Relaxed structures: SnMgS2

In SnMgS2, every Mg atom was replaced by Cu or Cd. Each began in the structure of SnMgS2, and the atoms and the lattice relaxed within its symmetry.

SnCuS2 (P4mm), relaxed in rev-vdW-DF2 (VASP):
{"group": "P4mm", "cell": {"a": 4.66, "c": 3.714}, "sites": [["Cu", "1a", 0, 0, 0.1312], ["S", "2c", 0, 0.5, 0.0937], ["Sn", "1b", 0.5, 0.5, 0.6815]]}

SnCdS2 (P4mm), held on the lattice of SnMgS2, relaxed in rev-vdW-DF2 (VASP):
{"group": "P4mm", "cell": {"a": 4.908, "c": 4.054}, "sites": [["Cd", "1a", 0, 0, 0.2193], ["S", "2c", 0, 0.5, 0.0348], ["Sn", "1b", 0.5, 0.5, 0.711]]}
